SnSi3S4Se4 (P1)

SnSi3S4Se4 was built from GeSSe (I212121; itself made from GeSe2 by substitution) by rearranging the S and Se atoms into a pattern of space group P1, then replacing Ge by Si, then replacing 25% of the Si by Sn in an ordered pattern.

VASP relaxed the cell in PBEsol, with PBE PAW potentials (Si, S, Se, Sn_d), a 450 eV cutoff, Gaussian smearing of 0.02 eV. That geometry also served for the hybrid PBE0@PBE (GPAW). A copy was also relaxed with the machine-learned potential MACE-MPA-0.

Computing times, on virtual CPUs of a shared server
Method | k-points | One run
PBEsol (VASP) | 4×4×3 | not given
r2SCAN (GPAW) | 4×4×3 | 4.4 min on 6 CPUs
PBE0@PBE (GPAW) | 2×2×2 | 93 s on 2 CPUs
MACE-MPA-0 | n/a | under 1 s on 1 CPU
One run is the wall time to compute the 12-atom cell from scratch, at fixed geometry with those k-points, plus any analysis of its bands, orbitals and charges, which differs between methods.

The formation energy's elemental references include the S8 molecule.

The crystal is triclinic (P1). Its primitive cell in fractional coordinates:
a, b, c = 6.13, 6.053, 8.158 Å; α, β, γ = 89.42°, 89.17°, 83.73°
S 0.3853 0.6522 0.8512
S 0.8782 0.102 0.3625
S 0.3914 0.1107 0.6109
S 0.839 0.6495 0.6073
Se 0.9154 0.12 0.8878
Se 0.3494 0.6282 0.3874
Se 0.8779 0.6052 0.1394
Se 0.3731 0.1244 0.1452
Sn 0.5081 0.2569 0.8684
Si 0.9824 0.7519 0.3808
Si 0.4926 0.7641 0.619
Si 0.0071 0.235 0.1402

At 0 K, MACE-MPA-0 finds no imaginary vibration in a supercell of 48 atoms. Its PBEsol energy of mixing from SiSSe and SnSSe in the P1 structure is −5 meV/atom.

Band gap (eV): PBEsol gives 1.68, PBE0@PBE gives 3.35
Formation energy (eV/atom): PBEsol gives −0.474, MACE-MPA-0 gives −0.480
Volume per atom (Å³): PBEsol gives 25.07, MACE-MPA-0 gives 26.87
Bulk modulus (GPa): MACE-MPA-0 gives 20

In PBEsol the gap is direct in this ordered cell; the valence edge is mainly Se p and S p; the conduction edge is mainly Se p, Sn s and S p.